Cubic Tl3NiF6 from first principles

The starting structure is that of Tl3FeF6 (Fm-3m), with Fe replaced by Ni.

Method
VASP relaxed the atoms and the lattice in PBE+U, with PBE PAW potentials (F, Ni_pv, Tl_d), a 520 eV cutoff, Gaussian smearing of 0.05 eV, U = 6.2 eV on Ni d and 5×5×5 k-points along the computed cell's own vectors. r2SCAN was run once at that geometry, with no U, from the same starting spins. The spins are collinear and spin–orbit coupling is left out, so no moment has an orbital part. An atom's moment is the part within a sphere round it, so the atoms' moments needn't add up to the cell's. In a test, such moments on V to Ni lay typically 0.2 to 0.4 μB from measured ordered moments. In a test, a search of spin orders like the one below ended with antiparallel spins for three in four known antiferromagnets, and with parallel ones for seven in eight ferromagnets.

Computing times, on virtual CPUs of a shared Intel Xeon server
Method | k-points | Work | Runs | Total CPU time
PBE+U (VASP) | 5×5×5 | 1 cell of 10 atoms, relaxed | 14 | 7 h
r2SCAN (VASP) | 5×5×5 | 1 cell of 10 atoms, fixed geometry | 1 | 15 min
A total includes any relaxation, mostly from another method's geometry, and further runs for band edges, spin states, other properties or references, whose cells and meshes can differ.

A machine-learned potential finds that the relaxed structure, once disturbed, distorts and gains about 31 meV per atom or more. In a metal, r2SCAN tends to overstate moments. The PBE+U formation energy is against the pure elements, each relaxed by the same method but with no U on Ni. It includes the fitted corrections of Wang et al. (2021) that the Materials Project uses: −0.462 eV for each F and −2.541 eV for each Ni. In a test on known compounds, such values lay typically 0.05 eV per atom from measured enthalpies, and over 0.18 in one case of ten. It doesn't show whether the crystal is stable against other compounds.

Structure
The crystal is cubic, Fm-3m (No. 225), with a = 8.845 Å. These and the sites are of the conventional cell, and the computed one has 10 atoms.

Element | Site | Position | Spin moment in PBE+U (μB) | Spin moment in r2SCAN (μB)
F | 24e | 0, 0, 0.2288 | −0.04 | −0.03
Ni | 4a | 0, 0, 0 | 1.77 | 1.61
Tl | 8c | 1/4, 1/4, 1/4 | −0.01 | −0.01
Tl | 4b | 0, 0, 1/2 | −0.32 | −0.34

Results
Property | Method and value
Net spin moment of the 10-atom cell | PBE+U gives 1.10 μB, r2SCAN gives 1.00 μB
Formation energy | PBE+U gives −2.094 eV/atom
Volume | PBE+U gives 17.30 Å³ per atom

In PBE+U the state given has parallel spins, and no gap or one of under 0.1 eV. Its spins started with sizes of 1 μB on Ni. The crystal was first relaxed from a start with parallel spins, and two other patterns of signs were then tried at that geometry. The first state is the one given. The nearest other had antiparallel spins that cancel, and lay 61 meV per atom of Ni above it. An order that wasn't tried may lie lower. The relaxation kept the symmetry of the atoms and their starting spins. Any distortions of under 0.02 Å were then averaged out.